Relaxed structures: MgZn6Ga2

Films of MgZn6Ga2 with (010) faces were cut to different thicknesses. Each has the bulk's composition, and bare surfaces. Indices refer to the conventional cell of the ordered crystal (Immm). The in-plane lattice was held at the bulk's, and all atoms relaxed.

MgZn6Ga2 (Immm), relaxed in r2SCAN+D3(BJ):
{"group": "Immm", "cell": {"a": 3.008, "b": 7.38, "c": 12.771}, "sites": [["Ga", "4j", 0, 0.5, 0.1469], ["Mg", "2a", 0, 0, 0], ["Zn", "4h", 0, 0.1736, 0.5], ["Zn", "8l", 0, 0.3268, 0.3252]]}

The (010) surface of MgZn6Ga2 (Immm), 3.7 Å film, relaxed in r2SCAN:
9
Lattice="12.8246 0 0 0 3.0517 0 0 0 15.585" pbc="T T F"
Zn 4.195 0 6.535
Zn 8.629 0 6.535
Zn 0 1.526 6.475
Ga 1.877 0 7.793
Ga 10.948 0 7.793
Mg 6.412 1.526 7.793
Zn 4.195 0 9.05
Zn 8.629 0 9.05
Zn 0 1.526 9.11

The (010) surface of MgZn6Ga2 (Immm), 3.7 Å film, relaxed in PBEsol:
9
Lattice="12.8212 0 0 0 3.0211 0 0 0 15.585" pbc="T T F"
Zn 4.197 0 6.533
Zn 8.625 0 6.533
Zn 0 1.511 6.468
Ga 1.881 0 7.793
Ga 10.94 0 7.793
Mg 6.411 1.511 7.793
Zn 4.197 0 9.052
Zn 8.625 0 9.052
Zn 0 1.511 9.117

The (010) surface of MgZn6Ga2 (Immm), 3.7 Å film, relaxed in r2SCAN+D3(BJ):
9
Lattice="12.7688 0 0 0 3.0076 0 0 0 15.585" pbc="T T F"
Zn 4.172 0 6.538
Zn 8.597 0 6.538
Zn 0 1.504 6.462
Ga 1.861 0 7.793
Ga 10.908 0 7.793
Mg 6.384 1.504 7.793
Zn 4.172 0 9.047
Zn 8.597 0 9.047
Zn 0 1.504 9.123

The (010) surface of MgZn6Ga2 (Immm), 7.4 Å film, relaxed in r2SCAN:
18
Lattice="12.8246 0 0 0 3.0517 0 0 0 19.2992" pbc="T T F"
Zn 0 1.526 5.609
Ga 1.83 0 6.661
Ga 10.995 0 6.661
Zn 4.163 0 7.62
Zn 8.661 0 7.62
Zn 0 1.526 8.214
Mg 6.412 1.526 8.588
Zn 2.291 1.526 9.092
Zn 10.534 1.526 9.092
Zn 4.121 0 10.207
Zn 8.703 0 10.207
Mg 0 0 10.712
Zn 6.412 0 11.085
Zn 2.249 1.526 11.679
Zn 10.576 1.526 11.679
Ga 4.582 1.526 12.638
Ga 8.242 1.526 12.638
Zn 6.412 0 13.69

The (010) surface of MgZn6Ga2 (Immm), 7.4 Å film, relaxed in PBEsol:
18
Lattice="12.8212 0 0 0 3.0211 0 0 0 19.2992" pbc="T T F"
Zn 0 1.511 5.602
Ga 1.833 0 6.673
Ga 10.988 0 6.673
Zn 4.17 0 7.627
Zn 8.651 0 7.627
Zn 0 1.511 8.212
Mg 6.411 1.511 8.602
Zn 2.292 1.511 9.092
Zn 10.53 1.511 9.092
Zn 4.119 0 10.207
Zn 8.702 0 10.207
Mg 0 0 10.698
Zn 6.411 0 11.088
Zn 2.241 1.511 11.673
Zn 10.58 1.511 11.673
Ga 4.577 1.511 12.626
Ga 8.244 1.511 12.626
Zn 6.411 0 13.698

The (010) surface of MgZn6Ga2 (Immm), 7.4 Å film, relaxed in r2SCAN+D3(BJ):
18
Lattice="12.7688 0 0 0 3.0076 0 0 0 19.2992" pbc="T T F"
Zn 0 1.504 5.614
Ga 1.853 0 6.649
Ga 10.916 0 6.649
Zn 4.163 0 7.616
Zn 8.606 0 7.616
Zn 0 1.504 8.208
Mg 6.384 1.504 8.605
Zn 2.277 1.504 9.096
Zn 10.491 1.504 9.096
Zn 4.107 0 10.203
Zn 8.662 0 10.203
Mg 0 0 10.694
Zn 6.384 0 11.092
Zn 2.222 1.504 11.684
Zn 10.547 1.504 11.684
Ga 4.532 1.504 12.65
Ga 8.237 1.504 12.65
Zn 6.384 0 13.686

The (010) surface of MgZn6Ga2 (Immm), 11.1 Å film, relaxed in r2SCAN:
27
Lattice="12.8246 0 0 0 3.0517 0 0 0 23.0133" pbc="T T F"
Zn 0 1.526 6.501
Zn 4.237 0 6.564
Zn 8.588 0 6.564
Ga 1.892 0 7.641
Ga 10.933 0 7.641
Mg 6.412 1.526 7.601
Zn 4.126 0 9.142
Zn 8.699 0 9.142
Zn 0 1.526 9.064
Zn 6.412 0 10.157
Zn 2.226 1.526 10.186
Zn 10.598 1.526 10.186
Mg 0 0 11.507
Ga 4.556 1.526 11.507
Ga 8.269 1.526 11.507
Zn 2.226 1.526 12.828
Zn 10.598 1.526 12.828
Zn 6.412 0 12.856
Zn 4.126 0 13.872
Zn 8.699 0 13.872
Zn 0 1.526 13.949
Ga 1.892 0 15.372
Ga 10.933 0 15.372
Mg 6.412 1.526 15.413
Zn 4.237 0 16.449
Zn 8.588 0 16.449
Zn 0 1.526 16.513

The (010) surface of MgZn6Ga2 (Immm), 11.1 Å film, relaxed in PBEsol:
27
Lattice="12.8212 0 0 0 3.0211 0 0 0 23.0133" pbc="T T F"
Zn 0 1.511 6.471
Zn 4.255 0 6.568
Zn 8.567 0 6.568
Ga 1.902 0 7.632
Ga 10.919 0 7.632
Mg 6.411 1.511 7.646
Zn 4.122 0 9.144
Zn 8.699 0 9.144
Zn 0 1.511 9.061
Zn 6.411 0 10.162
Zn 2.224 1.511 10.199
Zn 10.597 1.511 10.199
Mg 0 0 11.507
Ga 4.554 1.511 11.507
Ga 8.267 1.511 11.507
Zn 2.224 1.511 12.814
Zn 10.597 1.511 12.814
Zn 6.411 0 12.851
Zn 4.122 0 13.869
Zn 8.699 0 13.869
Zn 0 1.511 13.952
Ga 1.902 0 15.381
Ga 10.919 0 15.381
Mg 6.411 1.511 15.367
Zn 4.255 0 16.446
Zn 8.567 0 16.446
Zn 0 1.511 16.542

The (010) surface of MgZn6Ga2 (Immm), 11.1 Å film, relaxed in r2SCAN+D3(BJ):
27
Lattice="12.7688 0 0 0 3.0076 0 0 0 23.0133" pbc="T T F"
Zn 0 1.504 6.493
Zn 4.23 0 6.577
Zn 8.539 0 6.577
Mg 6.384 1.504 7.64
Ga 1.895 0 7.651
Ga 10.874 0 7.651
Zn 0 1.504 9.069
Zn 4.109 0 9.15
Zn 8.659 0 9.15
Zn 6.384 0 10.167
Zn 2.212 1.504 10.202
Zn 10.557 1.504 10.202
Mg 0 0 11.507
Ga 4.53 1.504 11.507
Ga 8.239 1.504 11.507
Zn 6.384 0 12.846
Zn 2.212 1.504 12.812
Zn 10.557 1.504 12.812
Zn 4.109 0 13.863
Zn 8.659 0 13.863
Zn 0 1.504 13.944
Ga 1.895 0 15.362
Ga 10.874 0 15.362
Mg 6.384 1.504 15.374
Zn 4.23 0 16.436
Zn 8.539 0 16.436
Zn 0 1.504 16.521

The (010) surface of MgZn6Ga2 (Immm), 14.9 Å film, relaxed in r2SCAN:
36
Lattice="12.8246 0 0 0 3.0517 0 0 0 26.7274" pbc="T T F"
Zn 0 1.526 6.361
Zn 4.209 0 6.608
Zn 8.615 0 6.608
Ga 1.842 0 7.641
Ga 10.983 0 7.641
Mg 6.412 1.526 7.579
Zn 0 1.526 9.001
Zn 4.107 0 9.155
Zn 8.718 0 9.155
Zn 6.412 0 10.119
Zn 2.201 1.526 10.201
Zn 10.624 1.526 10.201
Mg 0 0 11.485
Ga 4.53 1.526 11.517
Ga 8.294 1.526 11.517
Zn 6.412 0 12.772
Zn 2.237 1.526 12.8
Zn 10.588 1.526 12.8
Zn 4.175 0 13.928
Zn 8.649 0 13.928
Zn 0 1.526 13.956
Ga 1.882 0 15.21
Ga 10.943 0 15.21
Mg 6.412 1.526 15.243
Zn 4.211 0 16.527
Zn 8.613 0 16.527
Zn 0 1.526 16.608
Zn 2.306 1.526 17.573
Zn 10.519 1.526 17.573
Zn 6.412 0 17.727
Mg 0 0 19.148
Ga 4.57 1.526 19.086
Ga 8.254 1.526 19.086
Zn 2.203 1.526 20.119
Zn 10.621 1.526 20.119
Zn 6.412 0 20.366

The (010) surface of MgZn6Ga2 (Immm), 14.9 Å film, relaxed in PBEsol:
36
Lattice="12.8212 0 0 0 3.0211 0 0 0 26.7274" pbc="T T F"
Zn 0 1.511 6.345
Zn 4.223 0 6.613
Zn 8.599 0 6.613
Ga 1.851 0 7.645
Ga 10.97 0 7.645
Mg 6.411 1.511 7.64
Zn 0 1.511 9.004
Zn 4.113 0 9.158
Zn 8.708 0 9.158
Zn 6.411 0 10.149
Zn 2.207 1.511 10.202
Zn 10.614 1.511 10.202
Mg 0 0 11.479
Ga 4.533 1.511 11.526
Ga 8.288 1.511 11.526
Zn 6.411 0 12.794
Zn 2.241 1.511 12.789
Zn 10.58 1.511 12.789
Zn 4.169 0 13.938
Zn 8.652 0 13.938
Zn 0 1.511 13.934
Ga 1.877 0 15.201
Ga 10.944 0 15.201
Mg 6.411 1.511 15.248
Zn 4.203 0 16.525
Zn 8.618 0 16.525
Zn 0 1.511 16.578
Zn 2.298 1.511 17.569
Zn 10.524 1.511 17.569
Zn 6.411 0 17.723
Mg 0 0 19.088
Ga 4.559 1.511 19.083
Ga 8.262 1.511 19.083
Zn 2.188 1.511 20.114
Zn 10.633 1.511 20.114
Zn 6.411 0 20.383

The (010) surface of MgZn6Ga2 (Immm), 14.9 Å film, relaxed in r2SCAN+D3(BJ):
36
Lattice="12.7688 0 0 0 3.0076 0 0 0 26.7274" pbc="T T F"
Zn 0 1.504 6.393
Zn 4.196 0 6.619
Zn 8.573 0 6.619
Mg 6.384 1.504 7.618
Ga 1.849 0 7.679
Ga 10.92 0 7.679
Zn 0 1.504 9.035
Zn 4.094 0 9.166
Zn 8.675 0 9.166
Zn 6.384 0 10.135
Zn 2.192 1.504 10.231
Zn 10.577 1.504 10.231
Mg 0 0 11.51
Ga 4.506 1.504 11.523
Ga 8.263 1.504 11.523
Zn 6.384 0 12.766
Zn 2.225 1.504 12.809
Zn 10.544 1.504 12.809
Zn 4.159 0 13.918
Zn 8.61 0 13.918
Zn 0 1.504 13.961
Ga 1.878 0 15.204
Ga 10.891 0 15.204
Mg 6.384 1.504 15.218
Zn 4.192 0 16.496
Zn 8.576 0 16.496
Zn 0 1.504 16.593
Zn 2.291 1.504 17.562
Zn 10.478 1.504 17.562
Zn 6.384 0 17.693
Ga 4.535 1.504 19.049
Ga 8.234 1.504 19.049
Mg 0 0 19.109
Zn 2.188 1.504 20.109
Zn 10.581 1.504 20.109
Zn 6.384 0 20.335
